Relaxed structures: WVS2Se2

The amount of P in WVS2Se2 was varied, by putting it in place of one S atom (next to 3 V) in cells of 24 and 12 atoms. In each cell the atoms and the lattice relaxed.

P substituting for S (next to 3 V) in WVS2Se2 (P3m1), 12.5% P, spin-polarized, relaxed in r2SCAN+D3(BJ) (VASP):
{"group": "P3m1", "cell": {"a": 6.502, "c": 12.409}, "sites": [["P", "1a", 0, 0, 0.865], ["S", "1b", "1/3", "2/3", 0.3754], ["S", "3d", 0.3334, 0.1667, 0.3756], ["S", "3d", 0.5, 0, 0.872], ["Se", "1a", 0, 0, 0.6288], ["Se", "1b", "1/3", "2/3", 0.1167], ["Se", "3d", 0.0011, 0.5005, 0.6253], ["Se", "3d", 0.3325, 0.1662, 0.1167], ["V", "1b", "1/3", "2/3", 0.7581], ["V", "3d", 0.3386, 0.1693, 0.7581], ["W", "1a", 0, 0, 0.2535], ["W", "3d", 0.5, 0, 0.2532]]}

P substituting for S (next to 3 V) in WVS2Se2 (P3m1), 12.5% P, spin-polarized, relaxed in rev-vdW-DF2 (VASP):
{"group": "P3m1", "cell": {"a": 6.493, "c": 12.395}, "sites": [["P", "1a", 0, 0, 0.865], ["S", "1b", "1/3", "2/3", 0.3771], ["S", "3d", 0.0014, 0.5007, 0.8729], ["S", "3d", 0.3334, 0.1667, 0.3774], ["Se", "1a", 0, 0, 0.6277], ["Se", "1b", "1/3", "2/3", 0.1148], ["Se", "3d", 0.0009, 0.5004, 0.6239], ["Se", "3d", 0.3325, 0.1663, 0.1147], ["V", "1b", "1/3", "2/3", 0.758], ["V", "3d", 0.3403, 0.1702, 0.759], ["W", "1a", 0, 0, 0.2538], ["W", "3d", 0.5, 0, 0.2534]]}

P substituting for S (next to 3 V) in WVS2Se2 (P3m1), 25% P, spin-polarized, relaxed in r2SCAN+D3(BJ) (VASP):
12
Lattice="1.6236 -2.8122 0 -3.2473 0 0 0 0 -24.9735" pbc="T T T"
S 0 -1.875 -23.366
V -1.624 -0.937 -21.944
Se 0 -1.875 -20.309
S -1.624 -0.937 -17.15
W 0 -1.875 -15.628
Se -1.624 -0.937 -13.931
P 0 -1.875 -10.823
V -1.624 -0.937 -9.476
Se 0 -1.875 -7.806
S -1.624 -0.937 -4.713
W 0 -1.875 -3.196
Se -1.624 -0.937 -1.5

P substituting for S (next to 3 V) in WVS2Se2 (P3m1), 25% P, spin-polarized, relaxed in rev-vdW-DF2 (VASP):
12
Lattice="1.6224 -2.8101 0 -3.2448 0 0 0 0 -24.8848" pbc="T T T"
S 0 -1.873 -23.3
V -1.622 -0.937 -21.887
Se 0 -1.873 -20.232
S -1.622 -0.937 -17.114
W 0 -1.873 -15.575
Se -1.622 -0.937 -13.854
P 0 -1.873 -10.818
V -1.622 -0.937 -9.445
Se 0 -1.873 -7.755
S -1.622 -0.937 -4.706
W 0 -1.873 -3.173
Se -1.622 -0.937 -1.452
